Relaxed structures: CoCu6Al

In CoCu6Al, one Co atom in 4 was replaced by Mn or Au. All runs used one cell of 32 atoms, in which the atoms and the lattice relaxed.

Mn substituting for Co in CoCu6Al (R-3m), 1 in 4, spin-polarized, relaxed in PBEsol:
{"group": "R-3m", "cell": {"a": 8.068, "c": 19.848}, "sites": [["Al", "3b", 0, 0, 0.5], ["Al", "9d", 0, 0.5, 0.5], ["Co", "9e", 0, 0.5, 0], ["Cu", "6c", 0, 0, 0.126], ["Cu", "6c", 0, 0, 0.2511], ["Cu", "6c", 0, 0, 0.374], ["Cu", "18h", 0, 0.5, 0.1232], ["Cu", "18h", 0.0007, 0.5003, 0.7493], ["Cu", "18h", 0.0047, 0.5023, 0.3743], ["Mn", "3a", 0, 0, 0]]}

Au substituting for Co in CoCu6Al (R-3m), 1 in 4, spin-polarized, relaxed in PBEsol:
{"group": "R-3m", "cell": {"a": 8.098, "c": 19.936}, "sites": [["Al", "3b", 0, 0, 0.5], ["Al", "9d", 0, 0.5, 0.5], ["Au", "3a", 0, 0, 0], ["Co", "9e", 0, 0.5, 0], ["Cu", "6c", 0, 0, 0.1281], ["Cu", "6c", 0, 0, 0.2507], ["Cu", "6c", 0, 0, 0.3735], ["Cu", "18h", 0.0007, 0.5003, 0.8767], ["Cu", "18h", 0.0016, 0.5008, 0.2502], ["Cu", "18h", 0.0116, 0.5058, 0.375]]}
